Relaxed structures: CdZnTe2

In CdZnTe2, every Te atom was replaced by S or Se. Each began in the structure of CdZnTe2, and the atoms and the lattice relaxed within its symmetry.

CdZnTe2 (Amm2), unstable to distortion according to a learned potential, relaxed in r2SCAN (VASP):
{"group": "Amm2", "cell": {"a": 5.638, "b": 5.731, "c": 6.918}, "sites": [["Cd", "2a", 0, 0, 0.1921], ["Te", "2a", 0, 0, 0.7839], ["Te", "2b", 0.5, 0, 0.3198], ["Zn", "2b", 0.5, 0, 0.7042]]}

CdZnTe2 (Amm2), unstable to distortion according to a learned potential, relaxed in PBEsol (VASP):
{"group": "Amm2", "cell": {"a": 5.571, "b": 5.652, "c": 6.812}, "sites": [["Cd", "2a", 0, 0, 0.1908], ["Te", "2a", 0, 0, 0.7797], ["Te", "2b", 0.5, 0, 0.3194], ["Zn", "2b", 0.5, 0, 0.71]]}

CdZnTe2 (Amm2), unstable to distortion according to a learned potential, relaxed in r2SCAN+D3(BJ) (GPAW):
{"group": "Amm2", "cell": {"a": 5.602, "b": 5.683, "c": 6.815}, "sites": [["Cd", "2a", 0, 0, 0.1935], ["Te", "2a", 0, 0, 0.7822], ["Te", "2b", 0.5, 0, 0.3183], ["Zn", "2b", 0.5, 0, 0.706]]}

CdZnTe2 (Amm2), unstable to distortion according to a learned potential, relaxed in OFR2 (VASP):
{"group": "Amm2", "cell": {"a": 5.579, "b": 5.663, "c": 6.837}, "sites": [["Cd", "2a", 0, 0, 0.1922], ["Te", "2a", 0, 0, 0.7821], ["Te", "2b", 0.5, 0, 0.319], ["Zn", "2b", 0.5, 0, 0.7067]]}

CdZnTe2 (Amm2), unstable to distortion according to a learned potential, relaxed in AM05 (SIESTA):
{"group": "Amm2", "cell": {"a": 5.633, "b": 5.689, "c": 6.782}, "sites": [["Cd", "2a", 0, 0, 0.191], ["Te", "2a", 0, 0, 0.7767], ["Te", "2b", 0.5, 0, 0.3175], ["Zn", "2b", 0.5, 0, 0.7148]]}

CdZnS2 (Amm2), unstable to distortion according to a learned potential, relaxed in r2SCAN (VASP):
{"group": "Amm2", "cell": {"a": 4.939, "b": 5.175, "c": 6.219}, "sites": [["Cd", "2a", 0, 0, 0.1904], ["S", "2a", 0, 0, 0.7827], ["S", "2b", 0.5, 0, 0.3268], ["Zn", "2b", 0.5, 0, 0.7001]]}

CdZnS2 (Amm2), unstable to distortion according to a learned potential, relaxed in PBEsol (VASP):
{"group": "Amm2", "cell": {"a": 4.903, "b": 5.105, "c": 6.172}, "sites": [["Cd", "2a", 0, 0, 0.1875], ["S", "2a", 0, 0, 0.781], ["S", "2b", 0.5, 0, 0.3277], ["Zn", "2b", 0.5, 0, 0.7038]]}

CdZnS2 (Amm2), unstable to distortion according to a learned potential, relaxed in r2SCAN+D3(BJ) (GPAW):
{"group": "Amm2", "cell": {"a": 4.933, "b": 5.127, "c": 6.134}, "sites": [["Cd", "2a", 0, 0, 0.1913], ["S", "2a", 0, 0, 0.7802], ["S", "2b", 0.5, 0, 0.3256], ["Zn", "2b", 0.5, 0, 0.7029]]}

CdZnS2 (Amm2), unstable to distortion according to a learned potential, relaxed in OFR2 (VASP):
{"group": "Amm2", "cell": {"a": 4.919, "b": 5.122, "c": 6.167}, "sites": [["Cd", "2a", 0, 0, 0.1883], ["S", "2a", 0, 0, 0.78], ["S", "2b", 0.5, 0, 0.3275], ["Zn", "2b", 0.5, 0, 0.7042]]}

CdZnS2 (Amm2), unstable to distortion according to a learned potential, relaxed in AM05 (SIESTA):
{"group": "Amm2", "cell": {"a": 4.978, "b": 5.085, "c": 6.134}, "sites": [["Cd", "2a", 0, 0, 0.1883], ["S", "2a", 0, 0, 0.7789], ["S", "2b", 0.5, 0, 0.3249], ["Zn", "2b", 0.5, 0, 0.7079]]}

CdZnSe2 (Amm2), unstable to distortion according to a learned potential, relaxed in r2SCAN (VASP):
{"group": "Amm2", "cell": {"a": 5.196, "b": 5.392, "c": 6.491}, "sites": [["Cd", "2a", 0, 0, 0.1901], ["Se", "2a", 0, 0, 0.7834], ["Se", "2b", 0.5, 0, 0.3248], ["Zn", "2b", 0.5, 0, 0.7017]]}

CdZnSe2 (Amm2), unstable to distortion according to a learned potential, relaxed in PBEsol (VASP):
{"group": "Amm2", "cell": {"a": 5.177, "b": 5.31, "c": 6.417}, "sites": [["Cd", "2a", 0, 0, 0.189], ["Se", "2a", 0, 0, 0.7803], ["Se", "2b", 0.5, 0, 0.3243], ["Zn", "2b", 0.5, 0, 0.7064]]}

CdZnSe2 (Amm2), unstable to distortion according to a learned potential, relaxed in r2SCAN+D3(BJ) (GPAW):
{"group": "Amm2", "cell": {"a": 5.192, "b": 5.34, "c": 6.398}, "sites": [["Cd", "2a", 0, 0, 0.192], ["Se", "2a", 0, 0, 0.7815], ["Se", "2b", 0.5, 0, 0.3231], ["Zn", "2b", 0.5, 0, 0.7034]]}

CdZnSe2 (Amm2), unstable to distortion according to a learned potential, relaxed in OFR2 (VASP):
{"group": "Amm2", "cell": {"a": 5.179, "b": 5.324, "c": 6.415}, "sites": [["Cd", "2a", 0, 0, 0.1902], ["Se", "2a", 0, 0, 0.7812], ["Se", "2b", 0.5, 0, 0.3242], ["Zn", "2b", 0.5, 0, 0.7044]]}

CdZnSe2 (Amm2), unstable to distortion according to a learned potential, relaxed in AM05 (SIESTA):
{"group": "Amm2", "cell": {"a": 5.235, "b": 5.328, "c": 6.409}, "sites": [["Cd", "2a", 0, 0, 0.1892], ["Se", "2a", 0, 0, 0.779], ["Se", "2b", 0.5, 0, 0.3222], ["Zn", "2b", 0.5, 0, 0.7096]]}
